Relaxed structures: ZnSiN2

Films of ZnSiN2 with (100) faces were cut to different thicknesses. Each has the bulk's composition, and bare surfaces. Indices refer to the conventional cell of the ordered crystal (Pna21). The in-plane lattice was held at the bulk's, and all atoms relaxed.

The (100) surface of ZnSiN2 (Pna21), 5.3 Å film, relaxed in PBE (VASP):
16
Lattice="6.3101 0 0 0 5.0722 0 0 0 16.7827" pbc="T T F"
N 0.917 2.027 6.551
Zn 0.838 0.141 6.835
N 3.801 1.731 6.812
Zn 5.511 2.641 7.04
N 2.53 4.236 7.132
Si 3.896 0.111 7.164
Si 2.34 2.518 7.294
N 5.408 4.59 7.655
N 2.253 2.054 9.128
Si 5.495 5.054 9.489
Si 0.741 2.648 9.619
Zn 2.356 0.105 9.742
N 5.685 1.7 9.651
Zn 3.993 2.677 9.947
N 0.646 4.267 9.971
N 4.072 4.563 10.232

The (100) surface of ZnSiN2 (Pna21), 10.6 Å film, relaxed in PBE (VASP):
32
Lattice="6.3101 0 0 0 5.0722 0 0 0 22.0633" pbc="T T F"
N 0.917 2.06 6.495
Zn 0.804 0.174 6.746
N 3.78 1.763 6.819
Si 3.881 0.138 7.084
Zn 5.553 2.553 7.323
N 2.495 4.275 7.281
Si 2.293 2.509 7.36
N 5.361 4.58 7.653
N 2.228 2.093 9.138
Zn 2.359 0.046 9.357
Si 5.554 0.031 9.369
N 5.706 1.764 9.433
N 0.645 4.3 10.006
Si 0.809 2.545 10.071
Zn 3.963 2.552 10.106
N 4.133 4.608 10.282
N 0.978 2.072 11.781
Zn 0.808 0.016 11.957
Si 3.964 0.009 11.992
N 3.8 1.764 12.058
N 2.55 4.3 12.63
Si 2.399 2.567 12.694
Zn 5.514 2.582 12.707
N 5.383 4.629 12.925
N 2.206 2.044 14.411
Zn 2.398 0.017 14.741
Si 5.448 5.045 14.703
N 5.65 1.739 14.782
Si 0.726 2.674 14.979
N 0.625 4.299 15.244
Zn 3.959 2.711 15.317
N 4.072 4.596 15.569

The (100) surface of ZnSiN2 (Pna21), 13.2 Å film, relaxed in PBE (VASP):
40
Lattice="6.3101 0 0 0 5.0722 0 0 0 24.7036" pbc="T T F"
N 0.897 2.063 6.495
Zn 0.784 0.178 6.743
N 3.762 1.766 6.818
Si 3.863 0.141 7.082
Zn 5.535 2.553 7.329
N 2.476 4.279 7.281
Si 2.274 2.511 7.361
N 5.341 4.582 7.653
N 2.21 2.097 9.137
Zn 2.337 0.05 9.347
Si 5.533 0.034 9.367
N 5.686 1.766 9.434
N 0.623 4.302 10.009
Si 0.792 2.544 10.077
Zn 3.944 2.55 10.124
N 4.11 4.611 10.281
N 0.965 2.074 11.778
Zn 0.783 0.02 11.936
Si 3.941 0.024 11.979
N 3.777 1.773 12.062
N 2.533 4.309 12.641
Si 2.369 2.561 12.725
Zn 5.528 2.556 12.768
N 5.345 4.611 12.925
N 2.2 2.074 14.423
Zn 2.367 0.014 14.58
Si 5.518 0.008 14.627
N 5.687 1.766 14.695
Si 0.777 2.57 15.336
N 0.624 4.302 15.27
Zn 3.973 2.586 15.356
N 4.1 4.634 15.567
N 0.969 2.046 17.051
Si 4.036 5.047 17.343
Zn 0.775 0.017 17.374
N 3.834 1.743 17.423
Si 2.448 2.677 17.621
N 2.548 4.302 17.886
Zn 5.526 2.714 17.96
N 5.413 4.6 18.209
